Relaxed structures: MgSnN2

Hydrostatic pressure was applied to MgSnN2. The atoms and the lattice relaxed at each pressure.

MgSnN2 (P3m1), at 4 GPa, relaxed in PBEsol (VASP):
{"group": "P3m1", "cell": {"a": 3.389, "c": 5.476}, "sites": [["Mg", "1a", 0, 0, 0.9847], ["N", "1a", 0, 0, 0.3695], ["N", "1b", "1/3", "2/3", 0.8791], ["Sn", "1b", "1/3", "2/3", 0.5167]]}

MgSnN2 (P3m1), at 8 GPa, relaxed in PBEsol (VASP):
{"group": "P3m1", "cell": {"a": 3.361, "c": 5.417}, "sites": [["Mg", "1a", 0, 0, 0.9848], ["N", "1a", 0, 0, 0.3686], ["N", "1b", "1/3", "2/3", 0.8807], ["Sn", "1b", "1/3", "2/3", 0.5159]]}

MgSnN2 (P3m1), at 12 GPa, relaxed in PBEsol (VASP):
{"group": "P3m1", "cell": {"a": 3.338, "c": 5.362}, "sites": [["Mg", "1a", 0, 0, 0.9848], ["N", "1a", 0, 0, 0.3679], ["N", "1b", "1/3", "2/3", 0.8822], ["Sn", "1b", "1/3", "2/3", 0.5151]]}

MgSnN2 (P3m1), at 16 GPa, relaxed in PBEsol (VASP):
{"group": "P3m1", "cell": {"a": 3.317, "c": 5.311}, "sites": [["Mg", "1a", 0, 0, 0.9846], ["N", "1a", 0, 0, 0.3673], ["N", "1b", "1/3", "2/3", 0.8837], ["Sn", "1b", "1/3", "2/3", 0.5144]]}
